Crystal record: Mg4Sb2N (I4/mmm)

Mg4Sb2N was built from Mg4Bi2N (I4/mmm) by replacing Bi by Sb.

r2SCAN: meta-GGA DFT (VASP), gave the structure
HSE06: hybrid DFT (VASP), relaxed for itself
PBEsol: plane-wave DFT (VASP), relaxed for itself
PET-OMat-S: machine-learned potential, relaxed for itself

Computing times, on virtual CPUs of a shared Intel Xeon server
Method | k-points | One run
r2SCAN (VASP) | 9×9×9 | 3.2 min on 1 CPU
PBEsol (VASP) | 9×9×9 | 97 s on 1 CPU
LAK (VASP) | 9×9×9 | 4.1 min on 1 CPU
TM (VASP) | 9×9×9 | 1.7 min on 2 CPUs
HSE03 (VASP) | 8×8×8 | 6.7 min on 16 CPUs
HSE06 (VASP) | 8×8×8 | 8.9 min on 16 CPUs
PET-OMat-S | n/a | under 1 s on 1 CPU
One run is the wall time to compute the 7-atom cell from scratch, at fixed geometry with those k-points, plus any analysis of its bands, orbitals and charges, which differs between methods. HSE03 (VASP) takes its exact exchange from every second k-point along each axis. HSE06 (VASP) takes its exact exchange from every second k-point along each axis.

HSE06 tends to make a metal's bands too wide and its moments too large, so a GGA is often nearer to measurement. The density of states is a broadened average over interpolated bands, and can be 20% or more from the value at the Fermi level itself.

Property | r2SCAN | HSE06 | PBEsol | PET-OMat-S
Formation energy (eV/atom) | −0.596 | −0.529 | −0.525 | −0.475
Volume per atom (Å³) | 19.29 | 19.23 | 19.18 | 19.79
Bulk modulus (GPa) | 68 | n/a | 67 | 65
Density of states at E_F (states/eV per atom) | 0.39 | 0.28 | 0.40 | n/a
Shear modulus (GPa) | 24 | n/a | 19 | 31
Debye temperature from elasticity (K) | 294 | n/a | 262 | 330
Highest phonon at Γ (cm⁻¹) | n/a | n/a | 487 | 458

It has no band gap in r2SCAN, and the states at the Fermi level are mainly Sb p. It has none in HSE03 or HSE06 either.

At 0 K, PBEsol finds no imaginary vibration at the zone centre.

The crystal is tetragonal (I4/mmm). Its primitive cell in JSON:
{"lattice_angstrom": [[0.0, -4.3035, 0.0], [-4.3035, 0.0, 0.0], [2.1518, -2.1518, -7.2919]], "species": ["N", "Mg", "Mg", "Mg", "Mg", "Sb", "Sb"], "fractional": [[0.0, 0.0, 0.0], [0.5, 0.0, 0.0], [0.0, 0.5, 0.0], [0.1472, 0.8528, 0.7057], [0.8528, 0.1472, 0.2943], [0.3474, 0.6526, 0.3052], [0.6526, 0.3474, 0.6948]]}